Relaxed structures: TiZrO4

Films of TiZrO4 with (100) faces were cut to different thicknesses. Each has the bulk's composition, and bare surfaces. The in-plane lattice was held at the bulk's, and all atoms relaxed.

The (100) surface of TiZrO4 (P-421m), 4.8 Å film, relaxed in PBE (VASP):
12
Lattice="4.7745 0 0 0 6.2471 0 0 0 17.2776" pbc="T T F"
O 3.105 0.658 6.474
O 3.263 3.983 6.557
Zr 2.598 2.317 7.473
Ti 2.661 5.443 7.494
O 1.362 3.958 8.221
O 1.334 0.734 8.305
O 3.722 5.514 8.973
O 3.75 2.289 9.056
Ti 0.274 0.804 9.784
Zr 0.211 3.93 9.805
O 0.876 2.264 10.721
O 0.718 5.589 10.804

The (100) surface of TiZrO4 (P-421m), 7.2 Å film, relaxed in PBE (VASP):
18
Lattice="4.7745 0 0 0 6.2471 0 0 0 19.6648" pbc="T T F"
O 2.89 0.648 6.43
O 3.153 3.999 6.55
Zr 2.443 2.31 7.472
Ti 2.537 5.433 7.486
O 1.305 3.98 8.235
O 1.26 0.782 8.384
O 3.791 2.289 8.944
O 3.763 5.552 8.924
Ti 0 0.77 9.832
Zr 0 3.932 9.832
O 0.983 2.289 10.721
O 1.011 5.552 10.741
O 3.514 0.782 11.281
O 3.47 3.98 11.43
Zr 2.331 2.31 12.193
Ti 2.238 5.433 12.178
O 1.621 3.999 13.115
O 1.885 0.648 13.235

The (100) surface of TiZrO4 (P-421m), 9.5 Å film, relaxed in PBE (VASP):
24
Lattice="4.7745 0 0 0 6.2471 0 0 0 22.0521" pbc="T T F"
O 2.939 0.636 6.405
O 3.241 3.986 6.513
Zr 2.546 2.32 7.438
Ti 2.621 5.417 7.459
O 1.37 3.958 8.208
O 1.33 0.767 8.367
O 3.834 2.272 8.924
O 3.821 5.546 8.874
Ti 0.185 0.747 9.786
Zr 0.096 3.932 9.81
O 0.927 2.266 10.746
O 0.963 5.557 10.721
O 3.35 0.69 11.331
O 3.314 3.981 11.306
Zr 2.483 2.316 12.242
Ti 2.572 5.5 12.266
O 1.446 3.975 13.128
O 1.434 0.702 13.179
O 3.718 5.48 13.685
O 3.758 2.289 13.844
Ti 0.234 0.83 14.593
Zr 0.158 3.927 14.614
O 0.854 2.261 15.539
O 0.551 5.611 15.648
